Computed properties of RuIrCu6Al8 (Cmmm)

The starting structure is that of AlCu (Pm-3m), with 1/8 of the Cu replaced by Ir and 1/8 of the Cu replaced by Ru in one ordered arrangement.

How was it computed?
The geometry is from PBE (VASP, 500 eV cutoff) under symmetry constraints. Values from the machine-learned potential MACE-MPA-0 follow a separate relaxation.

Computing times, on virtual CPUs of a shared server
Method | k-points | One run
PBE (VASP) | 10×5×5 | 2.4 min on 6 CPUs
MACE-MPA-0 | n/a | under 1 s on 1 CPU
One run is the wall time to compute the 16-atom cell from scratch, at fixed geometry with those k-points, plus any analysis of its bands, orbitals and charges, which differs between methods.

The density of states is a broadened average over interpolated bands, and can be 20% or more from the value at the Fermi level itself.

Where are the atoms?
The crystal is orthorhombic (Cmmm). Its primitive cell in fractional coordinates:
a, b, c = 3.111, 6.012, 11.903 Å; α, β, γ = 75.37°, 90°, 90°
Al 0 0.4353 0.6256
Al 0 0.9391 0.6256
Al 0 0.0609 0.3744
Al 0 0.1919 0.1239
Al 0 0.3158 0.8761
Al 0 0.5647 0.3744
Al 0 0.6842 0.1239
Al 0 0.8081 0.8761
Cu 0.5 0.2505 0.4991
Cu 0.5 0.7495 0.5009
Cu 0.5 0.874 0.2521
Cu 0.5 0.126 0.7479
Cu 0.5 0.3728 0.2545
Cu 0.5 0.6272 0.7455
Ru 0.5 0.5 0
Ir 0.5 0 0

What does the calculation predict?
Property | Method and value
Formation energy (eV/atom) | PBE gives −0.360, MACE-MPA-0 gives −0.370
Bulk modulus (GPa) | MACE-MPA-0 gives 145
Density of states within 0.4 eV of E_F (states/eV per atom) | PBE gives 0.30

What is known of its stability?
At 0 K, MACE-MPA-0 finds it unstable, with imaginary vibration in a supercell of 32 atoms (down to 60i cm⁻¹).